Crystal record: InGaAu2S6 (P1)

InGaAu2S6 was modelled from InAuS3 (Cc; itself made from Au2O3 by substitution) by replacing 50% of the In by Ga in an ordered pattern.

PBEsol: plane-wave DFT (VASP), gave the structure
HSE06@PBE: hybrid DFT (GPAW), at the PBEsol geometry
PET-MAD-S 1.6: machine-learned potential, relaxed for itself

Computing times, on virtual CPUs of a shared server
Method | k-points | One run
PBEsol (VASP) | 6×6×4 | not given
HSE06@PBE (GPAW) | 3×3×3 | 6.1 min on 2 CPUs
PET-MAD-S 1.6 | n/a | under 1 s on 1 CPU
One run is the wall time to compute the 10-atom cell from scratch, at fixed geometry with those k-points, plus any analysis of its bands, orbitals and charges, which differs between methods.

The HSE06@PBE k-mesh misses a band edge, which was reached by a step of 0.14 eV along the PBEsol bands. The formation energy's elemental references include the S8 molecule. In PBEsol, the valence edge lies off the points of symmetry and was only roughly located, which at times puts the hole mass 10% or more off.

Property | Method and value
Band gap (eV) | PBEsol gives 1.18, HSE06@PBE gives 2.06
Formation energy (eV/atom) | PBEsol gives −0.287, PET-MAD-S 1.6 gives −0.374
Volume per atom (Å³) | PBEsol gives 21.97, PET-MAD-S 1.6 gives 22.91
Bulk modulus (GPa) | PET-MAD-S 1.6 gives 27
Harmonic-mean electron mass (m_e) | PBEsol gives 0.768
Harmonic-mean hole mass (m_e) | PBEsol gives 1.02

In PBEsol the gap is indirect; the valence edge is mainly S p; the conduction edge is mainly S p and Au d.

At 0 K, PET-MAD-S 1.6 finds no imaginary vibration in a supercell of 80 atoms.

Triclinic, P1 (No. 1), with a = 5.852 Å, b = 6.278 Å, c = 6.696 Å, α = 84.4°, β = 67.1°, γ = 75.8°
S (0.554, 0.996, 0.249), (0.315, 0.480, 0.767), (0.636, 0.494, 0.098), (0.038, 0.482, 0.387), (0.225, 0.014, 0.925), (0.936, 0.990, 0.577)
Ga (0.335, 0.279, 0.081)
In (0.904, 0.777, 0.925)
Au (0.292, 0.744, 0.329), (0.129, 0.244, 0.662)